Relaxed structures: Rb2ScAgF6

One point defect at a time was put into Rb2ScAgF6: Rb vacancy; Ag-on-Rb antisite. The perfect cell has 30 atoms. Its lattice was held, and the atoms relaxed.

Rb2ScAgF6 (Fm-3m), relaxed in r2SCAN (VASP):
{"group": "Fm-3m", "cell": {"a": 8.822}, "sites": [["Ag", "4a", 0, 0, 0], ["F", "24e", 0, 0, 0.2715], ["Rb", "8c", 0.25, 0.25, 0.25], ["Sc", "4b", 0, 0, 0.5]]}

Rb2ScAgF6 (Fm-3m), relaxed in PBEsol (GPAW):
{"group": "Fm-3m", "cell": {"a": 8.79}, "sites": [["Ag", "4a", 0, 0, 0], ["F", "24e", 0, 0, 0.2717], ["Rb", "8c", 0.25, 0.25, 0.25], ["Sc", "4b", 0, 0, 0.5]]}

Rb2ScAgF6 (Fm-3m), relaxed in vdW-DF2 (VASP):
{"group": "Fm-3m", "cell": {"a": 9.017}, "sites": [["Ag", "4a", 0, 0, 0], ["F", "24e", 0, 0, 0.2728], ["Rb", "8c", 0.25, 0.25, 0.25], ["Sc", "4b", 0, 0, 0.5]]}

Rb2ScAgF6 (Fm-3m), relaxed in WC (SIESTA):
{"group": "Fm-3m", "cell": {"a": 8.754}, "sites": [["Ag", "4a", 0, 0, 0], ["F", "24e", 0, 0, 0.2712], ["Rb", "8c", 0.25, 0.25, 0.25], ["Sc", "4b", 0, 0, 0.5]]}

A neutral Rb vacancy in Rb2ScAgF6 (Fm-3m), 30-atom cell, spin-polarized, relaxed in r2SCAN (VASP):
{"group": "I-4m2", "cell": {"a": 6.238, "c": 26.466}, "sites": [["Ag", "2b", 0, 0, 0.5], ["Ag", "4e", 0, 0, 0.1696], ["F", "4e", 0, 0, 0.0764], ["F", "4e", 0, 0, 0.2595], ["F", "4e", 0, 0, 0.4142], ["F", "8g", 0.2301, 0.2301, 0], ["F", "16j", 0.2235, 0.2377, 0.3396], ["Rb", "2c", 0, 0.5, 0.25], ["Rb", "4f", 0, 0.5, 0.0834], ["Rb", "4f", 0, 0.5, 0.5868], ["Sc", "2a", 0, 0, 0], ["Sc", "4e", 0, 0, 0.3344]]}

A neutral Rb vacancy in Rb2ScAgF6 (Fm-3m), 30-atom cell, spin-polarized, relaxed in PBEsol (GPAW) (doubtful):
{"group": "I-4m2", "cell": {"a": 6.215, "c": 26.369}, "sites": [["Ag", "2b", 0, 0, 0.5], ["Ag", "4e", 0, 0, 0.1697], ["F", "4e", 0, 0, 0.0764], ["F", "4e", 0, 0, 0.2595], ["F", "4e", 0, 0, 0.4144], ["F", "8g", 0.2297, 0.2297, 0], ["F", "16j", 0.2229, 0.2368, 0.3396], ["Rb", "2c", 0, 0.5, 0.25], ["Rb", "4f", 0, 0.5, 0.0836], ["Rb", "4f", 0, 0.5, 0.5872], ["Sc", "2a", 0, 0, 0], ["Sc", "4e", 0, 0, 0.3344]]}

A neutral Rb vacancy in Rb2ScAgF6 (Fm-3m), 30-atom cell, spin-polarized, relaxed in vdW-DF2 (VASP):
{"group": "I-4m2", "cell": {"a": 6.376, "c": 27.052}, "sites": [["Ag", "2b", 0, 0, 0.5], ["Ag", "4e", 0, 0, 0.1701], ["F", "4e", 0, 0, 0.0762], ["F", "4e", 0, 0, 0.2596], ["F", "4e", 0, 0, 0.4135], ["F", "8g", 0.2286, 0.2286, 0], ["F", "16j", 0.222, 0.2356, 0.3395], ["Rb", "2c", 0, 0.5, 0.25], ["Rb", "4f", 0, 0.5, 0.0834], ["Rb", "4f", 0, 0.5, 0.5869], ["Sc", "2a", 0, 0, 0], ["Sc", "4e", 0, 0, 0.3343]]}

A neutral Rb vacancy in Rb2ScAgF6 (Fm-3m), 30-atom cell, spin-polarized, relaxed in WC (SIESTA):
{"group": "I-4m2", "cell": {"a": 6.19, "c": 26.263}, "sites": [["Ag", "2b", 0, 0, 0.5], ["Ag", "4e", 0, 0, 0.1698], ["F", "4e", 0, 0, 0.0769], ["F", "4e", 0, 0, 0.259], ["F", "4e", 0, 0, 0.4138], ["F", "8g", 0.23, 0.23, 0], ["F", "16j", 0.2223, 0.2383, 0.3398], ["Rb", "2c", 0, 0.5, 0.25], ["Rb", "4f", 0, 0.5, 0.0841], ["Rb", "4f", 0, 0.5, 0.5873], ["Sc", "2a", 0, 0, 0], ["Sc", "4e", 0, 0, 0.3342]]}

A neutral Ag-on-Rb antisite in Rb2ScAgF6 (Fm-3m), 30-atom cell, relaxed in r2SCAN (VASP) (doubtful: the cell's symmetry or starting geometry may have kept it from a lower structure):
{"group": "I-4m2", "cell": {"a": 6.238, "c": 26.466}, "sites": [["Ag", "2b", 0, 0, 0.5], ["Ag", "2d", 0, 0.5, 0.75], ["Ag", "4e", 0, 0, 0.1663], ["F", "4e", 0, 0, 0.0762], ["F", "4e", 0, 0, 0.2551], ["F", "4e", 0, 0, 0.4074], ["F", "8g", 0.2288, 0.2288, 0], ["F", "16j", 0.2254, 0.2317, 0.6698], ["Rb", "2c", 0, 0.5, 0.25], ["Rb", "4f", 0, 0.5, 0.0837], ["Rb", "4f", 0, 0.5, 0.5861], ["Sc", "2a", 0, 0, 0], ["Sc", "4e", 0, 0, 0.3307]]}

A neutral Ag-on-Rb antisite in Rb2ScAgF6 (Fm-3m), 30-atom cell, relaxed in PBEsol (GPAW) (doubtful: the cell's symmetry or starting geometry may have kept it from a lower structure):
{"group": "I-4m2", "cell": {"a": 6.215, "c": 26.369}, "sites": [["Ag", "2b", 0, 0, 0.5], ["Ag", "2d", 0, 0.5, 0.75], ["Ag", "4e", 0, 0, 0.1664], ["F", "4e", 0, 0, 0.0761], ["F", "4e", 0, 0, 0.2551], ["F", "4e", 0, 0, 0.4072], ["F", "8g", 0.2286, 0.2286, 0], ["F", "16j", 0.2252, 0.2315, 0.6698], ["Rb", "2c", 0, 0.5, 0.25], ["Rb", "4f", 0, 0.5, 0.0833], ["Rb", "4f", 0, 0.5, 0.5867], ["Sc", "2a", 0, 0, 0], ["Sc", "4e", 0, 0, 0.3306]]}

A neutral Ag-on-Rb antisite in Rb2ScAgF6 (Fm-3m), 30-atom cell, relaxed in vdW-DF2 (VASP) (doubtful: the cell's symmetry or starting geometry may have kept it from a lower structure):
{"group": "I-4m2", "cell": {"a": 6.376, "c": 27.052}, "sites": [["Ag", "2b", 0, 0, 0.5], ["Ag", "2d", 0, 0.5, 0.75], ["Ag", "4e", 0, 0, 0.1666], ["F", "4e", 0, 0, 0.0758], ["F", "4e", 0, 0, 0.2561], ["F", "4e", 0, 0, 0.4075], ["F", "8g", 0.2274, 0.2274, 0], ["F", "16j", 0.2253, 0.2292, 0.6689], ["Rb", "2c", 0, 0.5, 0.25], ["Rb", "4f", 0, 0.5, 0.0835], ["Rb", "4f", 0, 0.5, 0.5853], ["Sc", "2a", 0, 0, 0], ["Sc", "4e", 0, 0, 0.3314]]}

A neutral Ag-on-Rb antisite in Rb2ScAgF6 (Fm-3m), 30-atom cell, relaxed in WC (SIESTA) (doubtful: the cell's symmetry or starting geometry may have kept it from a lower structure):
{"group": "I-4m2", "cell": {"a": 6.19, "c": 26.263}, "sites": [["Ag", "2b", 0, 0, 0.5], ["Ag", "2d", 0, 0.5, 0.75], ["Ag", "4e", 0, 0, 0.1665], ["F", "4e", 0, 0, 0.0764], ["F", "4e", 0, 0, 0.2551], ["F", "4e", 0, 0, 0.4075], ["F", "8g", 0.229, 0.229, 0], ["F", "16j", 0.2253, 0.2325, 0.6698], ["Rb", "2c", 0, 0.5, 0.25], ["Rb", "4f", 0, 0.5, 0.0825], ["Rb", "4f", 0, 0.5, 0.5878], ["Sc", "2a", 0, 0, 0], ["Sc", "4e", 0, 0, 0.3307]]}
